Relaxed structures: CuInS2

The amount of Tl in CuInS2 was varied, by putting it in place of one In atom in cells of 64, 40 and 16 atoms. In each cell the atoms and the lattice relaxed.

CuInS2 (I-42d), relaxed in PBEsol+D3(BJ) (GPAW):
{"group": "I-42d", "cell": {"a": 5.433, "c": 10.955}, "sites": [["Cu", "4a", 0, 0, 0], ["In", "4b", 0, 0, 0.5], ["S", "8d", 0.218, 0.75, 0.125]]}

CuInS2 (I-42d), relaxed in r2SCAN+D4 (our DFT code):
{"group": "I-42d", "cell": {"a": 5.499, "c": 11.091}, "sites": [["Cu", "4a", 0, 0, 0], ["In", "4b", 0, 0, 0.5], ["S", "8d", 0.2212, 0.75, 0.125]]}

CuInS2 (I-42d), relaxed in MS0 (VASP):
{"group": "I-42d", "cell": {"a": 5.528, "c": 11.161}, "sites": [["Cu", "4a", 0, 0, 0], ["In", "4b", 0, 0, 0.5], ["S", "8d", 0.2215, 0.75, 0.125]]}

Tl substituting for In in CuInS2 (I-42d), 6.25% Tl, relaxed in r2SCAN (our DFT code):
{"group": "P-4", "cell": {"a": 11.056, "c": 11.141}, "sites": [["Cu", "1a", 0, 0, 0], ["Cu", "1c", 0.5, 0.5, 0], ["Cu", "2g", 0, 0.5, 0.9994], ["Cu", "4h", 0.0008, 0.7497, 0.7503], ["Cu", "4h", 0.2486, 0.2492, 0.501], ["Cu", "4h", 0.2488, 0.5012, 0.2487], ["In", "1b", 0, 0, 0.5], ["In", "2g", 0, 0.5, 0.5], ["In", "4h", 0.0001, 0.2498, 0.25], ["In", "4h", 0.2497, 0.4995, 0.7504], ["In", "4h", 0.2498, 0.2502, 0.0001], ["S", "4h", 0.1104, 0.3748, 0.8753], ["S", "4h", 0.111, 0.8751, 0.8751], ["S", "4h", 0.1239, 0.1386, 0.6256], ["S", "4h", 0.124, 0.6114, 0.1239], ["S", "4h", 0.1253, 0.6389, 0.6249], ["S", "4h", 0.139, 0.375, 0.3749], ["S", "4h", 0.3554, 0.6288, 0.371], ["S", "4h", 0.3749, 0.3891, 0.1252], ["Tl", "1d", 0.5, 0.5, 0.5]]}

Tl substituting for In in CuInS2 (I-42d), 6.25% Tl, relaxed in PBEsol (our DFT code):
{"group": "P-4", "cell": {"a": 10.98, "c": 11.058}, "sites": [["Cu", "1a", 0, 0, 0], ["Cu", "1c", 0.5, 0.5, 0], ["Cu", "2g", 0, 0.5, 0.9995], ["Cu", "4h", 0.0006, 0.7497, 0.7502], ["Cu", "4h", 0.2487, 0.2492, 0.5005], ["Cu", "4h", 0.2488, 0.5007, 0.2488], ["In", "1b", 0, 0, 0.5], ["In", "2g", 0, 0.5, 0.5001], ["In", "4h", 0.0001, 0.7502, 0.2499], ["In", "4h", 0.2497, 0.4994, 0.7504], ["In", "4h", 0.2498, 0.2502, 0.0002], ["S", "4h", 0.108, 0.3747, 0.8754], ["S", "4h", 0.1086, 0.8751, 0.8751], ["S", "4h", 0.124, 0.1411, 0.6255], ["S", "4h", 0.1241, 0.609, 0.124], ["S", "4h", 0.1253, 0.6413, 0.625], ["S", "4h", 0.1413, 0.375, 0.3748], ["S", "4h", 0.3533, 0.6287, 0.3712], ["S", "4h", 0.375, 0.3914, 0.1252], ["Tl", "1d", 0.5, 0.5, 0.5]]}

Tl substituting for In in CuInS2 (I-42d), 6.25% Tl, relaxed in r2SCAN+D4 (our DFT code):
{"group": "P-4", "cell": {"a": 11.012, "c": 11.098}, "sites": [["Cu", "1a", 0, 0, 0], ["Cu", "1c", 0.5, 0.5, 0], ["Cu", "2g", 0, 0.5, 0.9994], ["Cu", "4h", 0.0008, 0.7497, 0.7503], ["Cu", "4h", 0.2486, 0.2492, 0.5009], ["Cu", "4h", 0.2487, 0.501, 0.2487], ["In", "1b", 0, 0, 0.5], ["In", "2g", 0, 0.5, 0.5], ["In", "4h", 0.0001, 0.2498, 0.25], ["In", "4h", 0.2497, 0.4996, 0.7504], ["In", "4h", 0.2498, 0.2503, 0.0001], ["S", "4h", 0.1102, 0.3748, 0.8753], ["S", "4h", 0.1107, 0.8751, 0.8751], ["S", "4h", 0.1239, 0.1389, 0.6256], ["S", "4h", 0.124, 0.6112, 0.1239], ["S", "4h", 0.1253, 0.6392, 0.6249], ["S", "4h", 0.1392, 0.3749, 0.3749], ["S", "4h", 0.3553, 0.6287, 0.3711], ["S", "4h", 0.3749, 0.3893, 0.1252], ["Tl", "1d", 0.5, 0.5, 0.5]]}

Tl substituting for In in CuInS2 (I-42d), 6.25% Tl, relaxed in HSE06 (our DFT code):
{"group": "P-4", "cell": {"a": 11.113, "c": 11.196}, "sites": [["Cu", "1a", 0, 0, 0], ["Cu", "1c", 0.5, 0.5, 0], ["Cu", "2g", 0, 0.5, 0.0001], ["Cu", "4h", 0.0003, 0.7499, 0.75], ["Cu", "4h", 0.2491, 0.2496, 0.5004], ["Cu", "4h", 0.2494, 0.5003, 0.249], ["In", "1b", 0, 0, 0.5], ["In", "2g", 0, 0.5, 0.4999], ["In", "4h", 0, 0.2499, 0.25], ["In", "4h", 0.2493, 0.4997, 0.7507], ["In", "4h", 0.2498, 0.25, 0.0001], ["S", "4h", 0.1138, 0.3747, 0.8755], ["S", "4h", 0.1144, 0.8751, 0.875], ["S", "4h", 0.1245, 0.1353, 0.6253], ["S", "4h", 0.1246, 0.6148, 0.1245], ["S", "4h", 0.1252, 0.6354, 0.6249], ["S", "4h", 0.1355, 0.375, 0.3748], ["S", "4h", 0.3607, 0.6278, 0.372], ["S", "4h", 0.375, 0.3853, 0.125], ["Tl", "1d", 0.5, 0.5, 0.5]]}

Tl substituting for In in CuInS2 (I-42d), 6.25% Tl, relaxed in HISS (our DFT code):
{"group": "P-4", "cell": {"a": 11.061, "c": 11.142}, "sites": [["Cu", "1a", 0, 0, 0], ["Cu", "1c", 0.5, 0.5, 0], ["Cu", "2g", 0, 0.5, 0.0001], ["Cu", "4h", 0.0003, 0.75, 0.75], ["Cu", "4h", 0.2492, 0.2497, 0.5002], ["Cu", "4h", 0.2495, 0.5001, 0.2491], ["In", "1b", 0, 0, 0.5], ["In", "2g", 0, 0.5, 0.4999], ["In", "4h", 0, 0.2499, 0.25], ["In", "4h", 0.2493, 0.4998, 0.7506], ["In", "4h", 0.2498, 0.2499, 0.0001], ["S", "4h", 0.1154, 0.3748, 0.8755], ["S", "4h", 0.1159, 0.875, 0.875], ["S", "4h", 0.1246, 0.1339, 0.6252], ["S", "4h", 0.1246, 0.6162, 0.1246], ["S", "4h", 0.1252, 0.634, 0.6249], ["S", "4h", 0.134, 0.375, 0.3749], ["S", "4h", 0.3627, 0.6275, 0.3723], ["S", "4h", 0.375, 0.3839, 0.125], ["Tl", "1d", 0.5, 0.5, 0.5]]}

Tl substituting for In in CuInS2 (I-42d), 10% Tl, relaxed in r2SCAN (our DFT code):
{"group": "I-4", "cell": {"a": 12.37, "c": 11.147}, "sites": [["Cu", "2a", 0, 0, 0], ["Cu", "2c", 0, 0.5, 0.25], ["Cu", "8g", 0.0986, 0.6988, 0.4984], ["Cu", "8g", 0.1019, 0.2005, 0.7523], ["In", "2d", 0, 0.5, 0.75], ["In", "8g", 0.0995, 0.2004, 0.249], ["In", "8g", 0.1011, 0.7001, 0.9995], ["S", "8g", 0.0388, 0.8555, 0.8751], ["S", "8g", 0.0446, 0.3384, 0.6258], ["S", "8g", 0.0541, 0.3616, 0.1243], ["S", "8g", 0.0642, 0.8393, 0.3703], ["S", "8g", 0.2399, 0.2575, 0.8764], ["Tl", "2b", 0, 0, 0.5]]}

Tl substituting for In in CuInS2 (I-42d), 10% Tl, relaxed in PBEsol (our DFT code):
{"group": "I-4", "cell": {"a": 12.283, "c": 11.063}, "sites": [["Cu", "2a", 0, 0, 0], ["Cu", "2c", 0, 0.5, 0.25], ["Cu", "8g", 0.0988, 0.6988, 0.4989], ["Cu", "8g", 0.1015, 0.2007, 0.7521], ["In", "2d", 0, 0.5, 0.75], ["In", "8g", 0.0995, 0.2004, 0.2491], ["In", "8g", 0.101, 0.7001, 0.9996], ["S", "8g", 0.0369, 0.8565, 0.8752], ["S", "8g", 0.0437, 0.3366, 0.6258], ["S", "8g", 0.0552, 0.3635, 0.1243], ["S", "8g", 0.0658, 0.8386, 0.3706], ["S", "8g", 0.238, 0.2583, 0.8762], ["Tl", "2b", 0, 0, 0.5]]}

Tl substituting for In in CuInS2 (I-42d), 10% Tl, relaxed in r2SCAN+D4 (our DFT code):
{"group": "I-4", "cell": {"a": 12.32, "c": 11.104}, "sites": [["Cu", "2a", 0, 0, 0], ["Cu", "2c", 0, 0.5, 0.25], ["Cu", "8g", 0.0986, 0.6987, 0.4985], ["Cu", "8g", 0.1018, 0.2006, 0.7523], ["In", "2d", 0, 0.5, 0.75], ["In", "8g", 0.0996, 0.2004, 0.2491], ["In", "8g", 0.1011, 0.7001, 0.9995], ["S", "8g", 0.0385, 0.8556, 0.8751], ["S", "8g", 0.0445, 0.3382, 0.6258], ["S", "8g", 0.0542, 0.3618, 0.1243], ["S", "8g", 0.0644, 0.8393, 0.3705], ["S", "8g", 0.2397, 0.2576, 0.8764], ["Tl", "2b", 0, 0, 0.5]]}

Tl substituting for In in CuInS2 (I-42d), 10% Tl, relaxed in HSE06 (our DFT code):
{"group": "I-4", "cell": {"a": 12.429, "c": 11.202}, "sites": [["Cu", "2a", 0, 0, 0], ["Cu", "2c", 0, 0.5, 0.25], ["Cu", "8g", 0.0992, 0.6991, 0.4994], ["Cu", "8g", 0.1009, 0.2005, 0.7517], ["In", "2d", 0, 0.5, 0.75], ["In", "8g", 0.0998, 0.2006, 0.2491], ["In", "8g", 0.1007, 0.6999, 0.9996], ["S", "8g", 0.0419, 0.8541, 0.8751], ["S", "8g", 0.0459, 0.3414, 0.6256], ["S", "8g", 0.0533, 0.3587, 0.1243], ["S", "8g", 0.0604, 0.8422, 0.3718], ["S", "8g", 0.2425, 0.2552, 0.8758], ["Tl", "2b", 0, 0, 0.5]]}

Tl substituting for In in CuInS2 (I-42d), 10% Tl, relaxed in HISS (our DFT code):
{"group": "I-4", "cell": {"a": 12.372, "c": 11.146}, "sites": [["Cu", "2a", 0, 0, 0], ["Cu", "2c", 0, 0.5, 0.25], ["Cu", "8g", 0.0993, 0.6992, 0.4997], ["Cu", "8g", 0.1007, 0.2005, 0.7515], ["In", "2d", 0, 0.5, 0.75], ["In", "8g", 0.0999, 0.2005, 0.2492], ["In", "8g", 0.1006, 0.6999, 0.9997], ["S", "8g", 0.0431, 0.8535, 0.8751], ["S", "8g", 0.0465, 0.3427, 0.6256], ["S", "8g", 0.0529, 0.3575, 0.1244], ["S", "8g", 0.0589, 0.8433, 0.3721], ["S", "8g", 0.2436, 0.2544, 0.8756], ["Tl", "2b", 0, 0, 0.5]]}

Tl substituting for In in CuInS2 (I-42d), 25% Tl, relaxed in r2SCAN (our DFT code):
16
Lattice="-2.7744 2.7749 5.5834 2.7744 -2.7749 5.5834 5.5499 5.5509 0" pbc="T T T"
Tl 2.775 0 2.794
Cu 0 2.775 2.813
S 1.355 1.598 4.24
S 4.174 4.01 4.172
Cu 2.785 2.795 5.581
In 0.008 5.546 5.585
In 5.542 5.555 5.585
Cu 2.765 8.306 5.581
S 1.602 4.201 6.944
S 3.948 6.9 6.944
S 1.539 -1.384 6.978
S 4.011 1.385 6.978
In 5.55 2.776 8.371
Cu 2.775 5.551 8.358
S 1.42 1.177 9.824
S 4.151 4.317 9.755

Tl substituting for In in CuInS2 (I-42d), 25% Tl, relaxed in PBEsol (our DFT code):
16
Lattice="-2.7535 2.7539 5.5405 2.7535 -2.7539 5.5405 5.5077 5.5086 0" pbc="T T T"
Tl 2.754 0 2.774
Cu 0 2.754 2.781
S 4.141 3.955 4.142
S 1.347 1.608 4.202
Cu 2.768 2.77 5.539
In 0.008 5.503 5.542
In 5.5 5.514 5.542
Cu 2.74 8.247 5.539
S 1.553 -1.374 6.923
S 3.955 1.374 6.923
S 1.609 4.165 6.894
S 3.899 6.851 6.894
In 5.508 2.754 8.308
Cu 2.754 5.508 8.302
S 1.407 1.147 9.743
S 4.121 4.308 9.683

Tl substituting for In in CuInS2 (I-42d), 25% Tl, relaxed in PBEsol+D3(BJ) (GPAW):
16
Lattice="-2.7279 2.7284 5.493 2.7279 -2.7284 5.493 5.4565 5.4576 0" pbc="T T T"
Tl 2.728 0 2.75
Cu 0 2.729 2.75
S 4.103 3.924 4.108
S 1.338 1.586 4.162
In -0.006 0.007 5.494
Cu 2.747 2.742 5.492
Cu 8.166 2.716 5.492
In 0.006 5.45 5.494
S 1.586 4.123 6.837
S 3.871 6.791 6.837
S 1.533 -1.361 6.864
S 3.923 1.361 6.864
In 5.456 2.729 8.237
Cu 2.728 5.457 8.237
S 4.082 4.262 9.601
S 1.39 1.143 9.655

Tl substituting for In in CuInS2 (I-42d), 25% Tl, relaxed in r2SCAN+D4 (our DFT code):
16
Lattice="-2.763 2.7637 5.5605 2.763 -2.7637 5.5605 5.5261 5.5275 0" pbc="T T T"
Tl 2.763 0 2.783
Cu 0 2.764 2.798
S 1.351 1.592 4.22
S 4.157 3.991 4.156
Cu 2.777 2.782 5.558
In 0.006 5.524 5.562
In 5.52 5.531 5.562
Cu 2.75 8.273 5.558
S 1.535 -1.379 6.95
S 3.991 1.379 6.95
S 1.595 4.181 6.916
S 3.931 6.873 6.916
In 5.526 2.764 8.339
Cu 2.763 5.527 8.325
S 4.133 4.301 9.716
S 1.412 1.171 9.781

Tl substituting for In in CuInS2 (I-42d), 25% Tl, relaxed in MS0 (VASP):
16
Lattice="-2.7801 2.7803 5.5872 2.7801 -2.7803 5.5872 5.5529 5.5533 0" pbc="T T T"
Tl 2.778 -0.002 2.796
Cu -0.002 2.778 2.828
In 2.775 5.555 2.793
S 1.364 1.598 4.239
S 4.179 4.011 4.172
In -0.005 0.006 5.587
Cu 2.792 2.8 5.593
In 0.001 5.551 5.587
Cu 2.757 8.311 5.593
S 1.596 4.201 6.947
S 3.953 6.91 6.947
S 1.542 -1.385 6.984
S 4.015 1.381 6.984
Cu 2.775 5.555 8.35
S 1.413 1.179 9.826
S 4.15 4.319 9.759

Tl substituting for In in CuInS2 (I-42d), 25% Tl, relaxed in HSE06 (our DFT code):
16
Lattice="-2.7828 2.7839 5.6124 2.7828 -2.7839 5.6124 5.5709 5.5732 0" pbc="T T T"
Tl 2.784 0.001 2.806
Cu 0.001 2.785 2.816
S 1.368 1.545 4.247
S 4.181 4.063 4.199
Cu 2.792 2.796 5.613
In 0.012 5.574 5.61
In 5.562 5.57 5.61
Cu 2.781 8.348 5.613
S 1.504 -1.388 7.014
S 4.065 1.39 7.014
S 1.552 4.208 6.992
S 4.021 6.936 6.992
In 5.57 2.788 8.412
Cu 2.787 5.572 8.413
S 4.175 4.297 9.811
S 1.417 1.241 9.859

Tl substituting for In in CuInS2 (I-42d), 25% Tl, relaxed in HISS (our DFT code):
16
Lattice="-2.7692 2.7702 5.5838 2.7692 -2.7702 5.5838 5.5438 5.5459 0" pbc="T T T"
Cu 5.536 5.539 0
Cu 0.001 2.772 2.798
S 1.364 1.517 4.222
S 4.16 4.06 4.179
Cu 2.779 2.78 5.584
In 0.01 5.547 5.582
In 5.536 5.542 5.582
S 1.48 -1.382 6.979
S 4.061 1.384 6.979
S 1.524 4.184 6.959
S 4.023 6.905 6.959
Tl 0.001 2.772 8.374
In 5.542 2.774 8.371
Cu 2.773 5.545 8.373
S 1.408 1.256 9.805
S 4.155 4.259 9.763
